Relaxed structures from a DFT study of Rh on In's site in InP (F-43m)

They can include metastable forms and reference structures, such as a clean host or a free molecule. Learned potentials proposed many of the starting structures, and made any amorphous part.

A periodic cell (In26P27Rh), relaxed in DD-RSH-CAM:
54
Lattice="-8.8286 0 8.8286 0 8.8286 8.8286 -8.8286 8.8286 0" pbc="T T T"
In -2.891 0.037 2.894
In -2.915 5.816 2.918
In -8.824 5.984 2.894
In -8.781 11.691 2.922
In -5.813 8.796 3.021
P -4.412 4.389 4.416
P -10.284 10.29 4.435
P -7.333 7.332 4.454
In -3.008 8.812 5.816
In -5.939 0.038 5.933
In -5.907 5.816 5.917
In -8.816 8.815 5.905
In -11.762 11.78 5.898
P -4.443 7.341 7.335
P -7.38 4.322 7.377
P -10.291 7.332 7.367
P -13.227 10.288 7.374
P -7.358 10.312 7.362
P -10.294 13.269 7.359
Rh -8.825 0.211 8.833
In -8.829 5.842 8.829
In -14.771 5.985 8.837
In -2.881 5.99 8.817
In -11.755 8.814 8.841
In -5.9 8.817 8.818
In -2.92 11.694 8.773
In -8.826 11.798 8.831
In -14.744 11.687 8.874
P -10.083 16.417 10.099
P -10.278 4.322 10.28
P -13.208 7.335 10.325
P -7.365 7.333 10.29
P -16.192 10.016 10.304
P -10.297 10.313 10.296
P -4.426 10.291 10.284
P -13.23 13.271 10.268
P -7.358 13.271 10.303
In -8.839 8.817 11.753
In -11.763 11.809 11.757
In -5.894 11.779 11.76
In -14.708 14.717 11.775
P -10.321 7.34 13.209
P -7.373 10.293 13.225
P -13.243 10.361 13.242
P -10.281 13.275 13.225
P -13.244 16.22 13.242
P -16.21 13.273 13.258
In -8.885 11.698 14.728
In -14.725 11.81 14.725
In -11.78 14.718 14.708
In -8.837 5.989 14.769
P -10.29 10.045 16.184
P -13.259 13.274 16.211
P -16.391 16.418 16.398

A periodic cell (In26P27Rh, charge -1, net moment 1 μB), relaxed in DD-RSH-CAM:
54
Lattice="-8.8286 0 8.8286 0 8.8286 8.8286 -8.8286 8.8286 0" pbc="T T T"
In -8.824 5.935 2.892
In -2.927 5.851 2.924
In -11.669 8.826 2.851
P -4.409 4.389 4.413
P -7.331 7.335 4.421
P -10.273 10.291 4.407
In -5.889 5.852 5.904
In -8.81 8.813 5.881
In -11.776 11.744 5.884
P -4.401 7.344 7.337
P -7.344 10.3 7.35
P -10.302 13.224 7.343
P -7.363 4.359 7.363
P -10.293 7.345 7.36
P -13.257 10.284 7.377
Rh -8.827 0.107 8.823
In -8.824 5.856 8.826
In -11.777 8.812 8.839
In -5.871 8.816 8.812
In -8.823 11.775 8.825
In -11.697 14.776 8.827
In -14.756 11.717 8.892
P -10.061 16.314 10.095
P -10.284 4.359 10.289
P -13.242 7.337 10.316
P -7.353 7.347 10.291
P -16.247 10.114 10.253
P -10.302 10.299 10.3
P -4.389 10.288 10.275
P -7.341 13.224 10.309
P -13.226 13.271 10.277
In -17.587 11.726 11.739
In -8.837 8.815 11.77
In -14.705 8.854 11.782
In -5.875 11.742 11.769
In -11.775 11.797 11.769
In -14.691 14.728 11.779
P -10.312 7.338 13.236
P -13.237 10.319 13.238
P -7.374 10.29 13.249
P -10.29 13.274 13.224
P -13.237 16.249 13.238
P -16.186 13.271 13.251
In -11.767 8.863 14.698
In -8.895 11.732 14.733
In -14.7 11.797 14.707
In -11.784 14.728 14.696
In -5.979 8.822 14.799
In -17.648 14.767 14.763
P -10.235 10.139 16.224
P -13.249 13.273 16.196
P -16.402 16.31 16.397
In -11.728 11.726 17.581
In -14.772 14.768 17.649

A periodic cell (In26P27Rh, charge -2, net moment 2 μB), relaxed in DD-RSH-CAM:
54
Lattice="-8.8286 0 8.8286 0 8.8286 8.8286 -8.8286 8.8286 0" pbc="T T T"
P -4.412 4.406 4.415
P -7.347 7.34 4.417
P -10.302 10.291 4.413
In -5.905 5.859 5.907
In -8.821 8.823 5.878
In -11.76 11.775 5.897
P -4.413 7.341 7.35
P -7.365 4.352 7.368
P -10.296 7.343 7.36
P -13.244 10.291 7.355
P -7.353 10.305 7.357
P -10.297 13.27 7.359
Rh -8.833 0.163 8.825
In -8.829 5.848 8.828
In -11.779 8.823 8.835
In -5.876 8.824 8.823
In -8.828 11.797 8.83
In -14.747 11.7 8.895
In -11.705 14.797 8.882
P -10.145 16.349 10.152
P -10.289 4.351 10.293
P -13.24 7.341 10.311
P -7.359 7.343 10.296
P -16.229 10.151 10.259
P -10.301 10.304 10.304
P -4.409 10.293 10.304
P -13.235 13.256 10.278
P -7.356 13.27 10.301
In -17.589 11.7 11.741
In -8.882 14.795 11.709
In -11.711 17.611 11.712
In -11.749 5.86 11.752
In -8.834 8.823 11.78
In -14.717 8.857 11.77
In -11.782 11.794 11.781
In -5.896 11.775 11.761
In -14.703 14.705 11.782
P -10.307 7.342 13.245
P -13.242 10.302 13.242
P -7.353 10.292 13.247
P -10.281 13.257 13.233
P -13.242 16.205 13.244
P -16.205 13.256 13.252
In -11.769 8.86 14.716
In -8.897 11.708 14.74
In -14.703 11.793 14.704
In -11.783 14.702 14.704
In -17.602 14.797 14.779
In -14.774 17.611 14.774
P -10.261 10.169 16.221
P -13.253 13.257 16.207
P -16.334 16.35 16.341
In -11.743 11.707 17.588
In -14.777 14.796 17.605

A periodic cell (In26P27Rh, charge +1, net moment 1 μB), relaxed in DD-RSH-CAM:
54
Lattice="-8.8286 0 8.8286 0 8.8286 8.8286 -8.8286 8.8286 0" pbc="T T T"
In -2.928 0.062 2.927
In -5.89 2.959 2.939
In -8.799 5.938 2.926
In -2.932 5.854 2.939
In -8.835 11.729 2.928
In -5.868 8.81 2.961
P -4.411 4.401 4.416
P -7.342 7.356 4.443
P -10.285 10.291 4.442
In -5.901 0.061 5.898
In -2.936 2.961 5.892
In -11.769 5.887 5.891
In -5.89 5.853 5.894
In -8.817 8.821 5.912
In -2.956 8.824 5.872
In -5.891 11.785 5.892
P -4.436 7.362 7.343
P -7.371 4.376 7.366
P -10.293 7.341 7.363
P -13.216 10.29 7.371
P -7.355 10.311 7.36
P -10.289 13.254 7.365
Rh -8.825 0.024 8.834
In -8.828 5.871 8.827
In -2.92 5.944 8.794
In -11.745 8.821 8.838
In -5.909 8.822 8.821
In -14.732 11.729 8.819
In -2.926 11.73 8.824
In -8.826 11.777 8.83
In -14.734 5.94 8.861
P -16.28 10.088 10.206
P -10.15 16.351 10.165
P -10.287 4.377 10.287
P -7.363 7.343 10.294
P -13.213 7.356 10.315
P -10.298 10.311 10.301
P -4.436 10.296 10.284
P -13.236 13.252 10.287
P -7.361 13.252 10.296
In -8.836 8.823 11.748
In -5.89 5.89 11.767
In -11.767 11.784 11.765
P -10.311 7.362 13.222
P -13.245 10.322 13.241
P -7.373 10.296 13.222
P -10.292 13.257 13.231
P -13.241 16.193 13.243
P -16.196 13.252 13.25
In -8.856 5.944 14.736
In -8.838 11.733 14.726
P -13.252 13.254 16.199
P -10.2 10.105 16.278
P -16.323 16.356 16.338

A periodic cell (In26P27Rh, charge -4), relaxed in DD-RSH-CAM:
54
Lattice="-8.8286 0 8.8286 0 8.8286 8.8286 -8.8286 8.8286 0" pbc="T T T"
P -4.422 4.439 4.406
P -7.365 7.368 4.365
P -10.321 10.311 4.385
In -8.839 8.831 5.846
In -2.935 2.969 5.894
In -5.916 5.919 5.893
P -7.352 4.359 7.341
P -13.269 10.311 7.34
P -7.362 10.307 7.347
P -10.302 7.341 7.354
P -4.386 7.361 7.353
P -10.305 13.3 7.356
In -8.838 5.82 8.821
In -11.806 8.831 8.82
In -5.867 8.83 8.823
In -8.836 11.815 8.821
Rh -8.85 17.515 8.811
In -14.823 11.652 8.94
In -11.72 14.79 8.929
P -16.439 10.042 10.046
P -10.211 16.358 10.188
P -10.317 4.358 10.305
P -7.371 7.34 10.29
P -13.29 7.368 10.291
P -10.308 10.308 10.298
P -4.401 10.312 10.302
P -13.268 13.213 10.263
P -7.369 13.303 10.287
In -11.762 5.919 11.742
In -14.824 8.974 11.659
In -17.547 11.65 11.661
In -5.912 11.797 11.746
In -8.943 14.801 11.695
In -11.759 17.581 11.74
In -8.834 8.831 11.796
In -11.81 11.79 11.803
In -14.728 14.654 11.762
P -13.25 10.252 13.238
P -16.231 13.216 13.219
P -10.268 13.22 13.249
P -13.253 16.124 13.236
P -10.305 7.362 13.275
P -7.354 10.312 13.259
In -14.689 11.791 14.671
In -11.776 14.654 14.709
In -14.745 17.582 14.732
In -11.683 8.958 14.806
In -8.956 11.66 14.808
In -17.56 14.793 14.773
P -13.239 13.219 16.214
P -16.299 16.361 16.281
P -10.08 10.054 16.408
In -11.682 11.662 17.53
In -14.788 14.799 17.541

A periodic cell (In26P27Rh, charge -3, net moment 1 μB), relaxed in DD-RSH-CAM:
54
Lattice="-8.8286 0 8.8286 0 8.8286 8.8286 -8.8286 8.8286 0" pbc="T T T"
P -4.424 4.41 4.405
P -7.368 7.342 4.37
P -10.304 10.298 4.374
In -8.833 8.821 5.845
In -2.957 2.921 5.878
In -5.905 5.902 5.886
P -7.363 4.382 7.345
P -4.384 7.342 7.349
P -10.311 7.351 7.348
P -7.357 10.29 7.341
P -10.317 13.237 7.341
P -13.29 10.295 7.356
Rh -8.834 0.014 8.824
In -8.838 5.856 8.821
In -11.815 8.821 8.825
In -5.86 8.822 8.815
In -8.838 11.78 8.82
In -14.796 11.714 8.916
In -11.71 14.756 8.892
P -16.347 10.145 10.148
P -10.13 16.301 10.114
P -10.312 4.382 10.296
P -13.294 7.344 10.29
P -7.362 7.352 10.294
P -10.318 10.291 10.3
P -4.384 10.295 10.288
P -13.254 13.239 10.284
P -7.36 13.242 10.299
In -11.776 5.903 11.749
In -14.797 8.918 11.695
In -17.573 11.717 11.697
In -8.915 14.757 11.693
In -11.689 17.581 11.677
In -8.843 8.822 11.795
In -5.896 11.749 11.759
In -11.807 11.777 11.794
In -14.707 14.7 11.779
P -13.25 10.256 13.236
P -16.2 13.24 13.233
P -10.297 13.238 13.24
P -13.25 16.213 13.237
P -10.309 7.34 13.269
P -7.37 10.297 13.269
In -14.692 11.778 14.68
In -11.796 14.695 14.691
In -11.707 8.917 14.774
In -8.935 11.711 14.778
In -17.596 14.753 14.772
In -14.815 17.581 14.793
P -13.247 13.238 16.193
P -10.152 10.133 16.329
P -16.379 16.3 16.35
In -11.704 11.71 17.551
In -14.799 14.759 17.571

A periodic cell (In26P27Rh, net moment 2 μB), relaxed in DD-RSH-CAM:
54
Lattice="-8.8286 0 8.8286 0 8.8286 8.8286 -8.8286 8.8286 0" pbc="T T T"
In -5.915 5.901 0.014
In -2.878 0.017 2.882
In -8.815 5.897 2.92
In -5.874 2.929 2.952
P -4.414 4.412 4.414
P -7.349 7.361 4.403
P -10.283 10.3 4.405
In -5.951 0.015 5.945
In -8.849 2.932 5.923
In -2.957 2.928 5.875
In -11.777 5.898 5.882
In -5.883 5.898 5.882
In -0.018 5.897 5.906
In -8.821 8.826 5.881
P -4.399 7.362 7.347
P -10.306 13.212 7.349
P -7.358 4.42 7.357
P -10.301 7.363 7.357
P -13.258 10.297 7.375
P -7.349 10.296 7.353
In -11.727 2.929 8.809
In -5.925 2.935 8.846
In -8.829 5.896 8.829
In -2.914 5.902 8.809
In -11.779 8.825 8.836
In -5.878 8.826 8.821
In -8.829 11.76 8.828
Rh -8.82 17.629 8.835
P -10.139 16.253 10.146
P -16.313 10.19 10.183
P -10.299 4.42 10.301
P -13.26 7.362 10.308
P -7.354 7.363 10.302
P -10.306 10.296 10.306
P -4.399 10.298 10.284
P -7.351 13.214 10.307
P -13.238 13.252 10.298
In -8.811 2.939 11.739
In -14.754 8.872 11.737
In -11.778 5.898 11.771
In -5.878 5.901 11.777
In -8.836 8.826 11.776
In -11.778 11.776 11.779
P -13.24 10.293 13.245
P -16.182 13.252 13.247
P -10.299 13.251 13.243
P -13.24 16.225 13.245
P -10.309 7.36 13.253
P -7.374 10.3 13.254
In -14.704 11.776 14.71
In -11.728 8.872 14.753
P -13.242 13.25 16.191
P -10.164 10.179 16.313
P -16.347 16.251 16.337

A periodic cell (In26P27Rh, charge -2), relaxed in DD-RSH-CAM:
54
Lattice="-8.8286 0 8.8286 0 8.8286 8.8286 -8.8286 8.8286 0" pbc="T T T"
In -11.618 8.802 2.824
P -4.41 4.408 4.419
P -7.339 7.351 4.4
P -10.264 10.315 4.387
In -11.794 5.92 5.873
In -5.873 5.907 5.904
In -8.811 8.832 5.868
In -11.795 11.725 5.879
In -8.814 14.73 5.937
P -10.312 13.193 7.342
P -7.352 4.416 7.365
P -10.302 7.38 7.365
P -4.357 7.359 7.355
P -13.298 10.305 7.392
P -7.33 10.3 7.352
In -8.822 5.899 8.836
In -11.81 8.831 8.848
In -5.835 8.834 8.822
Rh -17.629 8.851 8.848
In -8.823 11.762 8.834
In -5.966 14.746 8.808
In -14.781 11.768 8.929
In -11.678 14.75 8.854
P -10.029 16.259 10.088
P -16.318 10.193 10.211
P -10.291 4.417 10.308
P -13.29 7.357 10.313
P -7.34 7.381 10.307
P -10.314 10.298 10.318
P -4.346 10.307 10.28
P -7.335 13.197 10.326
P -13.224 13.286 10.304
In -14.774 8.921 11.735
In -17.563 11.785 11.736
In -8.836 14.733 11.728
In -11.775 5.907 11.764
In -8.834 8.832 11.803
In -5.858 11.724 11.788
In -11.79 11.796 11.801
In -14.674 14.759 11.799
P -10.302 13.28 13.247
P -10.307 7.352 13.27
P -13.23 10.284 13.254
P -7.38 10.312 13.288
P -16.156 13.285 13.259
P -13.23 16.294 13.253
In -14.674 11.795 14.705
In -11.689 8.927 14.774
In -8.915 11.769 14.779
In -14.853 17.626 14.846
P -13.237 13.279 16.204
P -10.134 10.165 16.32
P -16.443 16.25 16.403
In -11.68 11.756 17.568

A periodic cell (In26P27Rh, charge -1, net moment 3 μB), relaxed in DD-RSH-CAM:
54
Lattice="-8.8286 0 8.8286 0 8.8286 8.8286 -8.8286 8.8286 0" pbc="T T T"
In -5.891 2.956 2.938
P -4.414 4.421 4.414
P -7.36 7.363 4.405
P -10.303 10.303 4.41
In -2.94 2.955 5.888
In -5.889 5.903 5.885
In -8.831 8.834 5.879
P -7.353 4.413 7.354
P -10.302 7.353 7.354
P -4.407 7.362 7.359
P -13.245 10.302 7.354
P -7.354 10.304 7.355
P -10.297 13.256 7.359
In -8.829 5.882 8.829
In -11.775 8.834 8.827
In -5.881 8.833 8.831
In -14.756 11.735 8.849
In -8.829 11.782 8.828
Rh -8.824 17.617 8.833
In -11.746 14.749 8.855
P -16.288 10.203 10.195
P -10.225 16.266 10.223
P -10.302 4.413 10.305
P -13.25 7.364 10.297
P -7.354 7.353 10.304
P -10.301 10.304 10.305
P -4.411 10.303 10.304
P -13.249 13.234 10.287
P -7.361 13.256 10.298
In -14.753 8.871 11.732
In -17.634 11.735 11.728
In -8.86 14.748 11.745
In -11.743 17.642 11.742
In -11.771 5.903 11.769
In -8.826 8.833 11.778
In -11.78 11.781 11.783
In -14.709 14.706 11.777
P -13.24 10.285 13.245
P -7.353 10.304 13.248
P -16.198 13.234 13.236
P -13.241 16.193 13.245
P -10.297 7.361 13.252
P -10.284 13.232 13.253
In -14.704 11.781 14.705
In -17.628 14.749 14.74
In -11.775 14.704 14.71
In -14.743 17.642 14.743
In -11.729 8.869 14.757
In -8.852 11.731 14.76
P -13.233 13.232 16.202
P -10.191 10.196 16.297
P -16.26 16.266 16.263
In -11.726 11.732 17.636
In -14.74 14.748 17.628

A periodic cell (In26P27Rh, charge -1, net moment 3 μB), relaxed in HSE06:
54
Lattice="-8.8286 0 8.8286 0 8.8286 8.8286 -8.8286 8.8286 0" pbc="T T T"
In -5.889 2.953 2.941
P -4.415 4.424 4.414
P -7.357 7.361 4.399
P -10.301 10.304 4.406
In -2.942 2.954 5.885
In -5.891 5.902 5.887
In -8.828 8.833 5.874
P -7.354 4.407 7.355
P -10.298 7.358 7.359
P -4.402 7.36 7.357
P -13.248 10.305 7.355
P -7.358 10.3 7.359
P -10.3 13.256 7.357
In -8.828 5.879 8.829
In -11.781 8.833 8.829
In -5.876 8.834 8.828
In -8.828 11.788 8.829
Rh -8.824 17.618 8.833
In -14.757 11.735 8.854
In -11.742 14.752 8.856
P -16.297 10.196 10.188
P -10.218 16.275 10.217
P -10.302 4.407 10.303
P -13.255 7.36 10.301
P -7.357 7.358 10.3
P -10.298 10.3 10.299
P -4.407 10.304 10.303
P -13.246 13.235 10.29
P -7.356 13.258 10.301
In -14.756 8.874 11.729
In -17.63 11.735 11.728
In -8.861 14.751 11.741
In -11.743 17.641 11.742
In -11.768 5.902 11.768
In -8.829 8.834 11.782
In -11.778 11.777 11.78
In -14.713 14.707 11.772
P -13.24 10.287 13.245
P -16.195 13.235 13.24
P -13.242 16.185 13.244
P -10.3 7.36 13.258
P -7.354 10.303 13.252
P -10.288 13.234 13.25
In -14.705 11.777 14.708
In -11.772 14.706 14.714
In -17.628 14.751 14.744
In -14.742 17.641 14.744
In -11.727 8.874 14.76
In -8.857 11.731 14.76
P -13.235 13.234 16.199
P -10.182 10.189 16.304
P -16.267 16.275 16.268
In -11.726 11.731 17.63
In -14.744 14.751 17.626
